Relaxed structures: Cd7HgS7Se

In Cd7HgS7Se, every Hg atom was replaced by Be, Mg, Zn or Pb. Each began in the structure of Cd7HgS7Se, and the atoms and the lattice relaxed within its symmetry.

Cd7HgS7Se (R3m), relaxed in PBEsol (VASP):
{"group": "R3m", "cell": {"a": 4.151, "c": 81.395}, "sites": [["Cd", "3a", 0, 0, 0.0002], ["Cd", "3a", 0, 0, 0.1237], ["Cd", "3a", 0, 0, 0.2513], ["Cd", "3a", 0, 0, 0.3747], ["Cd", "3a", 0, 0, 0.6258], ["Cd", "3a", 0, 0, 0.7492], ["Cd", "3a", 0, 0, 0.8768], ["Hg", "3a", 0, 0, 0.4981], ["S", "3a", 0, 0, 0.0926], ["S", "3a", 0, 0, 0.2202], ["S", "3a", 0, 0, 0.3437], ["S", "3a", 0, 0, 0.4671], ["S", "3a", 0, 0, 0.5947], ["S", "3a", 0, 0, 0.7181], ["S", "3a", 0, 0, 0.9692], ["Se", "3a", 0, 0, 0.8445]]}

Cd7BeS7Se (R3m), relaxed in PBEsol (VASP):
{"group": "R3m", "cell": {"a": 4.06, "c": 80.148}, "sites": [["Be", "3a", 0, 0, 0.4982], ["Cd", "3a", 0, 0, 0], ["Cd", "3a", 0, 0, 0.128], ["Cd", "3a", 0, 0, 0.248], ["Cd", "3a", 0, 0, 0.376], ["Cd", "3a", 0, 0, 0.624], ["Cd", "3a", 0, 0, 0.752], ["Cd", "3a", 0, 0, 0.8719], ["S", "3a", 0, 0, 0.0967], ["S", "3a", 0, 0, 0.2167], ["S", "3a", 0, 0, 0.3447], ["S", "3a", 0, 0, 0.4724], ["S", "3a", 0, 0, 0.5927], ["S", "3a", 0, 0, 0.7207], ["S", "3a", 0, 0, 0.9687], ["Se", "3a", 0, 0, 0.8391]]}

Cd7MgS7Se (R3m), relaxed in PBEsol (VASP):
{"group": "R3m", "cell": {"a": 4.134, "c": 80.889}, "sites": [["Cd", "3a", 0, 0, 0.0002], ["Cd", "3a", 0, 0, 0.1248], ["Cd", "3a", 0, 0, 0.2504], ["Cd", "3a", 0, 0, 0.3751], ["Cd", "3a", 0, 0, 0.6253], ["Cd", "3a", 0, 0, 0.75], ["Cd", "3a", 0, 0, 0.8755], ["Mg", "3a", 0, 0, 0.4987], ["S", "3a", 0, 0, 0.0936], ["S", "3a", 0, 0, 0.2192], ["S", "3a", 0, 0, 0.3439], ["S", "3a", 0, 0, 0.4686], ["S", "3a", 0, 0, 0.5941], ["S", "3a", 0, 0, 0.7188], ["S", "3a", 0, 0, 0.969], ["Se", "3a", 0, 0, 0.8429]]}

Cd7ZnS7Se (R3m), relaxed in PBEsol (VASP):
{"group": "R3m", "cell": {"a": 4.106, "c": 80.565}, "sites": [["Cd", "3a", 0, 0, 0.1259], ["Cd", "3a", 0, 0, 0.2492], ["Cd", "3a", 0, 0, 0.3752], ["Cd", "3a", 0, 0, 0.6246], ["Cd", "3a", 0, 0, 0.7505], ["Cd", "3a", 0, 0, 0.8739], ["Cd", "3a", 0, 0, 0.9999], ["S", "3a", 0, 0, 0.0312], ["S", "3a", 0, 0, 0.2805], ["S", "3a", 0, 0, 0.4065], ["S", "3a", 0, 0, 0.53], ["S", "3a", 0, 0, 0.6559], ["S", "3a", 0, 0, 0.7818], ["S", "3a", 0, 0, 0.9052], ["Se", "3a", 0, 0, 0.1586], ["Zn", "3a", 0, 0, 0.5012]]}

Cd7PbS7Se (R3m), unstable to distortion according to a learned potential, relaxed in PBEsol (VASP):
{"group": "R3m", "cell": {"a": 4.148, "c": 84.239}, "sites": [["Cd", "3a", 0, 0, 0.1189], ["Cd", "3a", 0, 0, 0.2537], ["Cd", "3a", 0, 0, 0.3729], ["Cd", "3a", 0, 0, 0.6268], ["Cd", "3a", 0, 0, 0.7459], ["Cd", "3a", 0, 0, 0.8807], ["Cd", "3a", 0, 0, 0.9998], ["Pb", "3a", 0, 0, 0.5022], ["S", "3a", 0, 0, 0.03], ["S", "3a", 0, 0, 0.2839], ["S", "3a", 0, 0, 0.4031], ["S", "3a", 0, 0, 0.5374], ["S", "3a", 0, 0, 0.657], ["S", "3a", 0, 0, 0.7762], ["S", "3a", 0, 0, 0.9109], ["Se", "3a", 0, 0, 0.1505]]}
